Relaxed structures: Cu3SbSe4

In Cu3SbSe4, a fraction x of the Sb atoms was replaced by Bi. Every composition used one cell of 16 atoms with 2 of these sites, and the atoms and the lattice relaxed.

Cu3SbSe4 (Pmm2), relaxed in PBEsol (GPAW):
{"group": "Pmm2", "cell": {"a": 3.98, "b": 8.066, "c": 5.579}, "sites": [["Cu", "1c", 0.5, 0, 0.5202], ["Cu", "2g", 0, 0.2345, 0.9982], ["Sb", "1d", 0.5, 0.5, 0.4722], ["Se", "1a", 0, 0, 0.7479], ["Se", "1b", 0, 0.5, 0.8062], ["Se", "2h", 0.5, 0.2165, 0.2286]]}

Cu6BiSbSe8 (Amm2), relaxed in PBEsol (GPAW):
{"group": "Amm2", "cell": {"a": 8.089, "b": 8.003, "c": 11.202}, "sites": [["Bi", "2b", 0.5, 0, 0.0079], ["Cu", "2a", 0, 0, 0.4918], ["Cu", "2a", 0, 0, 0.9912], ["Cu", "8f", 0.2309, 0.2498, 0.251], ["Sb", "2b", 0.5, 0, 0.5129], ["Se", "4c", 0.2122, 0, 0.1378], ["Se", "4c", 0.2168, 0, 0.6378], ["Se", "4d", 0, 0.2498, 0.8791], ["Se", "4e", 0.5, 0.2329, 0.3413]]}

Cu3BiSe4 (Pmm2), relaxed in r2SCAN (VASP):
{"group": "Pmm2", "cell": {"a": 4.04, "b": 8.233, "c": 5.638}, "sites": [["Bi", "1d", 0.5, 0.5, 0.4827], ["Cu", "1c", 0.5, 0, 0.5132], ["Cu", "2g", 0, 0.2256, 0.9976], ["Se", "1a", 0, 0, 0.7367], ["Se", "1b", 0, 0.5, 0.829], ["Se", "2h", 0.5, 0.2124, 0.2216]]}

Cu3BiSe4 (Pmm2), relaxed in PBEsol (GPAW):
{"group": "Pmm2", "cell": {"a": 4.018, "b": 8.152, "c": 5.602}, "sites": [["Bi", "1d", 0.5, 0.5, 0.4795], ["Cu", "1c", 0.5, 0, 0.5168], ["Cu", "2g", 0, 0.2285, 0.9979], ["Se", "1a", 0, 0, 0.7386], ["Se", "1b", 0, 0.5, 0.8283], ["Se", "2h", 0.5, 0.21, 0.2205]]}
